Hexagonal MoPBr from first principles

MoPBr was modelled from MoPI (P63mc; itself made from MoTe2 by substitution) by replacing I by Br.

How was it computed?
We optimised the atoms and lattice with plane-wave PBE+D3(BJ) in VASP, keeping the symmetry. For comparison we relaxed it with LDA (our DFT code).

Computing times, on virtual CPUs of a shared Intel Xeon (Granite Rapids) server
Method | k-points | One run
PBE+D3(BJ) (VASP) | 12×12×3 | not given
LDA (our DFT code) | 12×12×3 | 12 s on 1 CPU
r2SCAN (our DFT code) | 12×12×3 | 21 s on 1 CPU
One run is the wall time to compute the 6-atom cell from scratch, at fixed geometry with those k-points, plus any analysis of its bands, orbitals and charges, which differs between methods.

The formation energy's elemental references include the Br2 molecule and orthorhombic P.

What does the calculation predict?
Property | Method and value
Formation energy (eV/atom) | PBE+D3(BJ) gives −0.311, LDA gives −0.432
Volume per atom (Å³) | PBE+D3(BJ) gives 18.27, LDA gives 17.82

It has no band gap in PBE+D3(BJ).

Where are the atoms?
The crystal is hexagonal (P63mc). Its primitive cell in POSCAR format:
MoPBr
1.0
3.2087 0 0
-1.6043 2.7788 0
0 0 12.2973
P Mo Br
2 2 2
Direct
0.6667 0.3333 0.3849
0.3333 0.6667 0.8849
0.3333 0.6667 0.257
0.6667 0.3333 0.757
0.3333 0.6667 0.6081
0.6667 0.3333 0.1081